Relaxed structures: Hg2CdTe3

One point defect at a time was put into strained Hg2CdTe3: Hg-on-Cd antisite; Cd-on-Hg antisite. The perfect cell has 24 atoms. Its lattice was held, and the atoms relaxed.

Hg2CdTe3 (C2), under -1.2% of biaxial strain in the (001) plane (on the ordered crystal's own axes), relaxed in PBE (VASP):
{"group": "C2", "cell": {"a": 7.84, "b": 4.808, "c": 10.592, "beta": 93.95}, "sites": [["Cd", "2b", 0, 0.6145, 0.5], ["Hg", "4c", 0.1624, 0.1627, 0.1663], ["Te", "2a", 0, 0.5285, 0], ["Te", "4c", 0.2371, 0.2658, 0.6594]]}

A neutral Hg-on-Cd antisite in Hg2CdTe3 (C2), under -1.2% of biaxial strain in the (001) plane (on the ordered crystal's own axes), 24-atom cell, relaxed in PBE (VASP):
24
Lattice="9.197 0.0139 -0.0162 -4.183 8.1907 0.0162 -3.1105 -3.7335 10.5684" pbc="T T T"
Te 1.319 2.158 0
Te 5.912 2.171 0.002
Te 3.829 6.265 0
Hg -0.716 4.137 1.739
Hg 1.335 0.055 1.75
Hg 5.997 0.074 1.76
Hg 3.941 4.192 1.792
Te -1.129 2.181 3.604
Te 3.468 2.192 3.597
Te -3.227 6.265 3.601
Te 1.374 6.267 3.601
Cd -1.258 -1.391 5.281
Hg 3.419 -1.246 5.276
Cd -3.367 2.687 5.292
Cd 1.239 2.717 5.287
Te 1.84 0.348 6.968
Te -2.741 0.353 6.971
Te -4.837 4.447 6.981
Te -0.246 4.444 6.984
Hg 0.898 -2.484 8.829
Hg 5.526 -2.506 8.802
Hg -1.178 1.686 8.777
Hg 3.417 1.651 8.792
Te -3.875 2.518 10.566

A neutral Cd-on-Hg antisite in Hg2CdTe3 (C2), under -1.2% of biaxial strain in the (001) plane (on the ordered crystal's own axes), 24-atom cell, relaxed in PBE (VASP):
24
Lattice="9.197 0.0139 -0.0162 -4.183 8.1907 0.0162 -3.1105 -3.7335 10.5684" pbc="T T T"
Te 5.917 2.178 0.003
Te -0.797 6.297 0.013
Te 1.313 2.216 0.061
Hg 6.013 0.011 1.684
Hg 1.384 0.075 1.783
Cd -0.288 4.159 1.76
Hg 3.896 4.157 1.764
Te -1.178 2.238 3.591
Te 3.457 2.181 3.607
Te -3.262 6.264 3.598
Te 1.337 6.252 3.571
Cd -1.28 -1.369 5.297
Cd 3.277 -1.438 5.265
Cd 1.166 2.642 5.258
Cd -3.384 2.721 5.305
Te -2.796 0.356 6.986
Te 1.849 0.354 6.965
Te -4.865 4.48 6.993
Te -0.21 4.466 6.996
Hg 1.041 -2.517 8.716
Hg 5.452 -2.345 8.842
Hg 3.445 1.615 8.796
Hg -1.257 1.672 8.837
Te 0.708 2.52 10.56
